Tetragonal CoIn3Ni4 from first principles

CoIn3Ni4 was modelled from CoPt3Ni4 (P4/mmm) by replacing Pt by Cu, then replacing Cu by In.

Method
The geometry is from r2SCAN (VASP, 500 eV cutoff) under symmetry constraints. Values from PBEsol (VASP) and the machine-learned potential PET-OMat-S follow a separate relaxation.

Computing times, on virtual CPUs of a shared AMD EPYC server
Method | k-points | One run
r2SCAN (VASP) | 15×15×3 | not given
r2SCAN (GPAW) | 15×15×3 | 13 min on 8 CPUs
PBEsol (VASP) | 15×15×3 | not given
SCAN+rVV10 (VASP) | 15×15×3 | not given
PET-OMat-S | n/a | under 1 s on 1 CPU
PBEsol+DMFT (w2dynamics) | 14×14×4 | not given
One run is the wall time to compute the 8-atom cell from scratch, at fixed geometry with those k-points, plus any analysis of its bands, orbitals and charges, which differs between methods. DMFT's k-points and times are for primitive cells, which can have fewer atoms, and one run covers its bands and all the iterations of its loop.

The cell's proportions changed by 46% as it relaxed. A machine-learned potential finds that this structure, once disturbed, distorts and gains at least 15 meV per atom. r2SCAN tends to overstate a metal's moments. The density of states is a broadened average over interpolated bands, and can be 20% or more from the value at the Fermi level itself. The spins were started parallel, and another order may lie lower.

Structure
{"space_group": "P4/mmm (No. 123)", "abc_angstrom": [3.05, 3.05, 12.169], "angles": [90, 90, 90], "sites": [["Co", "1a", 0, 0, 0], ["Ni", "2h", 0.5, 0.5, 0.1021], ["Ni", "2h", 0.5, 0.5, 0.3676], ["In", "1b", 0, 0, 0.5], ["In", "2g", 0, 0, 0.2352]]}

Properties
Property | r2SCAN | PBEsol | PET-OMat-S
Formation energy (eV/atom) | −0.046 | −0.039 | −0.004
Spin moment per atom (μB) | 0.34 | 0.26 | n/a
Volume per atom (Å³) | 14.15 | 13.78 | 14.42
Bulk modulus (GPa) | n/a | n/a | 126
Density of states at E_F (states/eV per atom) | 0.62 | 0.79 | n/a

It has no band gap in r2SCAN, and the states at the Fermi level are mainly Ni d and Co d. Dynamical mean-field theory (PBEsol+DMFT in w2dynamics; U = 7.3 eV and J = 0.88 eV on Co d; U = 8.5 eV and J = 0.93 eV on Ni d) describes the paramagnet at 600 K. Such results depend on U and J. The paramagnet is a metal whose quasiparticles are damped, so its mass enhancement is rough. It has a mass enhancement of 3.3 and unscreened d moments of up to 1.7 μB.

Stability
At 0 K, PET-OMat-S finds it unstable, with imaginary vibration in a supercell of 32 atoms (down to 91i cm⁻¹).